Cubic TiCu2Zn from first principles

This crystal was derived from TiCu2Ga (F-43m) by replacing Ga by Zn.

r2SCAN: meta-GGA DFT (our DFT code), gave the structure
HSE06: hybrid DFT (our DFT code), relaxed for itself
PBEsol: plane-wave DFT (our DFT code), relaxed for itself

Computing times, on virtual CPUs of a shared Intel Xeon server
Method | k-points | One run
r2SCAN (our DFT code) | 10×10×10 | 37 s on 1 CPU
PBEsol (our DFT code) | 10×10×10 | 19 s on 1 CPU
LAK (VASP) | 10×10×10 | not given
HISS (our DFT code) | 8×8×8 | 93 s on 2 CPUs
HSE06 (our DFT code) | 8×8×8 | 64 s on 2 CPUs
One run is the wall time to compute the 4-atom cell from scratch, at fixed geometry with those k-points, plus any analysis of its bands, orbitals and charges, which differs between methods.

The plasma energy is the unscreened one, from the bands' slopes on the Fermi surface, which was sampled on a fine grid of its own, and not on the k-mesh. It is not the plasmon's energy, which is shifted by transitions between bands. Among metals that have been measured, Drude fits to optical data mostly come within 10% of such values for simple and noble metals. They are up to about 40% lower for transition metals and their compounds, and lower still for strongly correlated ones. The product ρλ of resistivity and mean free path follows from the Fermi surface alone, which was sampled on a fine grid of its own, and not on the k-mesh. It assumes one mean free path λ for all electrons, and gives neither ρ nor λ by itself. The smaller it is, the less resistivity a thin film's or wire's surfaces add. As a guide to real films it is rough: among metals that have been measured, fits to resistivity against thickness match it for some, and are larger for most, at times tenfold. HSE06 tends to make a metal's bands too wide and its moments too large, so a GGA is often nearer to measurement.

Cubic, F-43m (No. 216), with a = 5.933 Å
Ti 4b (0, 0, 1/2)
Cu 4a (0, 0, 0), 4c (1/4, 1/4, 1/4)
Zn 4d (1/4, 1/4, 3/4)

Property | r2SCAN | HSE06 | PBEsol
Formation energy (eV/atom) | −0.133 | −0.067 | −0.138
Volume per atom (Å³) | 13.05 | 13.38 | 12.86
Drude plasma energy (mean over directions), in eV | 3.77 | n/a | 3.69
Resistivity times mean free path, ρλ (mean over directions), in 10⁻¹⁶ Ω m² | 14.8 | n/a | 14.7

It has no band gap in r2SCAN. It has none in HISS or HSE06 either.

At 0 K, r2SCAN finds no imaginary vibration at the zone centre, though PBEsol finds an imaginary vibration in a supercell of 256 atoms, which may only come from too few k-points.